SrCdIn2 (Fm-3m)

SrCdIn2 was derived from SrCaIn2 (Fm-3m) by replacing Ca by Cd.

We optimised the atoms and lattice with plane-wave r2SCAN in our DFT code, keeping the symmetry. For comparison we relaxed it with PBE (ABINIT) and the machine-learned potential PET-OMAD-S.

Computing times, on virtual CPUs of a shared Intel Xeon (Granite Rapids) server
Method | k-points | One run
r2SCAN (our DFT code) | 9×9×9 | 15 s on 1 CPU
r2SCAN (VASP) | 9×9×9 | not given
PBE (ABINIT) | 9×9×9 | not given
r2SCAN+SOC (our DFT code) | 9×9×9 | 3 min on 1 CPU
HSE06 (our DFT code) | 5×5×5 | 1.7 min on 1 CPU
PET-OMAD-S | n/a | under 1 s on 1 CPU
One run is the wall time to compute the 4-atom cell from scratch, at fixed geometry with those k-points, plus any analysis of its bands, orbitals and charges, which differs between methods.

A machine-learned potential finds that this structure, once disturbed, distorts and gains at least 6 meV per atom.

The crystal is cubic, Fm-3m (No. 225), with a = 7.607 Å. Its sites are Cd 4b (0, 0, 1/2); Sr 4a (0, 0, 0); In 8c (1/4, 1/4, 1/4).

Property | r2SCAN | PBE | PET-OMAD-S
Formation energy (eV/atom) | −0.288 | −0.245 | −0.268
Volume per atom (Å³) | 27.51 | 28.43 | 26.13
Bulk modulus (GPa) | n/a | n/a | 39

It has no band gap in r2SCAN.

At 0 K, PET-OMAD-S finds no imaginary vibration in a supercell of 32 atoms.